Relaxed structures: Nb2Ti4Mo3

In Nb2Ti4Mo3, every Mo atom was replaced by Co, Cu or Ta. Each began in the structure of Nb2Ti4Mo3, and the atoms and the lattice relaxed within its symmetry.

Nb2Ti4Mo3 (P-3m1), relaxed in PBEsol (GPAW):
{"group": "P-3m1", "cell": {"a": 4.587, "c": 7.886}, "sites": [["Mo", "1a", 0, 0, 0], ["Mo", "2d", "1/3", "2/3", 0.5476], ["Nb", "2d", "1/3", "2/3", 0.2247], ["Ti", "2c", 0, 0, 0.3245], ["Ti", "2d", "1/3", "2/3", 0.885]]}

Nb2Ti4Ta3 (P-3m1), held on the lattice of Nb2Ti4Mo3, relaxed in PBEsol (GPAW):
{"group": "P-3m1", "cell": {"a": 4.587, "c": 7.886}, "sites": [["Nb", "2d", "1/3", "2/3", 0.215], ["Ta", "1a", 0, 0, 0], ["Ta", "2d", "1/3", "2/3", 0.55], ["Ti", "2c", 0, 0, 0.3336], ["Ti", "2d", "1/3", "2/3", 0.8908]]}
